Relaxed structures: SnSb2Te4

In SnSb2Te4, one Sn atom in 4 was replaced by Co, Mo or Cd. All runs used one cell of 28 atoms, in which the atoms and the lattice relaxed.

Co substituting for Sn in SnSb2Te4 (R-3m), 1 in 4, spin-polarized, relaxed in r2SCAN+rVV10:
{"group": "R-3m", "cell": {"a": 8.588, "c": 41.155}, "sites": [["Co", "3a", 0, 0, 0], ["Sb", "6c", 0, 0, 0.422], ["Sb", "18h", 0.0045, 0.5023, 0.5755], ["Sn", "9e", 0, 0.5, 0], ["Te", "6c", 0, 0, 0.1336], ["Te", "6c", 0, 0, 0.2883], ["Te", "18h", 0.0075, 0.5037, 0.1308], ["Te", "18h", 0.0251, 0.5125, 0.7074]]}

Co substituting for Sn in SnSb2Te4 (R-3m), 1 in 4, spin-polarized, relaxed in rVV10:
{"group": "R-3m", "cell": {"a": 8.803, "c": 41.127}, "sites": [["Co", "3a", 0, 0, 0], ["Sb", "6c", 0, 0, 0.4237], ["Sb", "18h", 0.0048, 0.5024, 0.5739], ["Sn", "9e", 0, 0.5, 0], ["Te", "6c", 0, 0, 0.1358], ["Te", "6c", 0, 0, 0.2873], ["Te", "18h", 0.0084, 0.5042, 0.1329], ["Te", "18h", 0.0308, 0.5154, 0.7076]]}

Mo substituting for Sn in SnSb2Te4 (R-3m), 1 in 4, spin-polarized, relaxed in r2SCAN+rVV10:
{"group": "R-3m", "cell": {"a": 8.687, "c": 41.233}, "sites": [["Mo", "3a", 0, 0, 0], ["Sb", "6c", 0, 0, 0.4278], ["Sb", "18h", 0.0035, 0.5017, 0.5762], ["Sn", "9e", 0, 0.5, 0], ["Te", "6c", 0, 0, 0.1317], ["Te", "6c", 0, 0, 0.2887], ["Te", "18h", 0.0023, 0.5012, 0.1312], ["Te", "18h", 0.0256, 0.5128, 0.7075]]}

Mo substituting for Sn in SnSb2Te4 (R-3m), 1 in 4, spin-polarized, relaxed in rVV10 (doubtful):
{"group": "R-3m", "cell": {"a": 8.919, "c": 40.994}, "sites": [["Mo", "3a", 0, 0, 0], ["Sb", "6c", 0, 0, 0.4296], ["Sb", "18h", 0.0032, 0.5016, 0.5742], ["Sn", "9e", 0, 0.5, 0], ["Te", "6c", 0, 0, 0.1343], ["Te", "6c", 0, 0, 0.2875], ["Te", "18h", 0.004, 0.502, 0.1334], ["Te", "18h", 0.0308, 0.5154, 0.7079]]}

Cd substituting for Sn in SnSb2Te4 (R-3m), 1 in 4, relaxed in r2SCAN+rVV10:
{"group": "R-3m", "cell": {"a": 8.654, "c": 41.692}, "sites": [["Cd", "3a", 0, 0, 0], ["Sb", "6c", 0, 0, 0.4248], ["Sb", "18h", 0.0019, 0.501, 0.5753], ["Sn", "9e", 0, 0.5, 0], ["Te", "6c", 0, 0, 0.1319], ["Te", "6c", 0, 0, 0.2885], ["Te", "18h", 0.0022, 0.5011, 0.1311], ["Te", "18h", 0.0069, 0.5034, 0.7102]]}

Cd substituting for Sn in SnSb2Te4 (R-3m), 1 in 4, relaxed in rVV10:
{"group": "R-3m", "cell": {"a": 8.865, "c": 41.556}, "sites": [["Cd", "3a", 0, 0, 0], ["Sb", "6c", 0, 0, 0.4264], ["Sb", "18h", 0.0015, 0.5007, 0.5732], ["Sn", "9e", 0, 0.5, 0], ["Te", "6c", 0, 0, 0.1347], ["Te", "6c", 0, 0, 0.2874], ["Te", "18h", 0.0024, 0.5012, 0.1338], ["Te", "18h", 0.0075, 0.5037, 0.7112]]}
